Crystal record: BiAs3S6 (Pmc21)

This crystal was built from Sb2S3 (Pnma) by replacing Sb by As, then replacing 25% of the As by Bi in an ordered pattern.

How was it computed?
Our DFT code relaxed the cell in r2SCAN+D3(BJ), with our DFT code's soft PAW datasets, plane waves to 500 eV, Gaussian smearing of 0.02 eV. That geometry also served for the hybrid HSE06+D3(BJ) (VASP).

Computing times, on virtual CPUs of a shared AMD EPYC server
Method | k-points | One run
r2SCAN+D3(BJ) (our DFT code) | 2×6×2 | 86 s on 1 CPU
DSH (VASP) | 1×3×1 | not given
HSE06+D3(BJ) (VASP) | 1×3×1 | not given
One run is the wall time to compute the 20-atom cell from scratch, at fixed geometry with those k-points, plus any analysis of its bands, orbitals and charges, which differs between methods. One run of DSH (VASP) leaves out the run for its permittivity.

A machine-learned potential finds that this structure, once disturbed, distorts and gains at least 5 meV per atom. Spin-orbit coupling is left out of the properties listed below, though the crystal holds Bi. The formation energy's elemental references include the S8 molecule.

Where are the atoms?
The crystal is orthorhombic (Pmc21). Its primitive cell in extended XYZ format, in Å:
20
Lattice="11.5112 0 0 0 3.6398 0 0 0 10.9258" pbc="T T T"
S 0.643 0.91 6.706
S 11.061 2.73 3.947
S 5.305 2.73 1.516
S 6.399 0.91 9.683
S 2.397 0.91 3.418
S 9.053 2.73 7.655
S 3.297 2.73 8.734
S 8.153 0.91 2.045
S 4.338 0.91 6.076
S 7.244 2.73 4.827
S 1.488 2.73 0.636
S 10.093 0.91 10.313
As 0.679 0.91 1.962
As 10.871 2.73 9.027
As 5.115 2.73 7.362
As 6.435 0.91 3.501
As 7.269 2.73 0.386
As 1.514 2.73 5.077
Bi 4.001 0.91 10.661
Bi 9.756 0.91 5.728

What does the calculation predict?
Band gap (eV): r2SCAN+D3(BJ) gives 1.16, HSE06+D3(BJ) gives 1.65
Formation energy (eV/atom): r2SCAN+D3(BJ) gives −0.249
Volume per atom (Å³): r2SCAN+D3(BJ) gives 22.89
Harmonic-mean electron mass (m_e): r2SCAN+D3(BJ) gives 0.387

In r2SCAN+D3(BJ) the gap is direct; the valence edge is mainly S p; the conduction edge is mainly As p and S p. The machine-learned potential PET-OMAD-S+D3(BJ) disagrees on the volume per atom, giving 20.30 Å³.

What is known of its stability?
At 0 K, r2SCAN+D3(BJ) finds it unstable, with imaginary vibration at the zone centre (down to 62i cm⁻¹).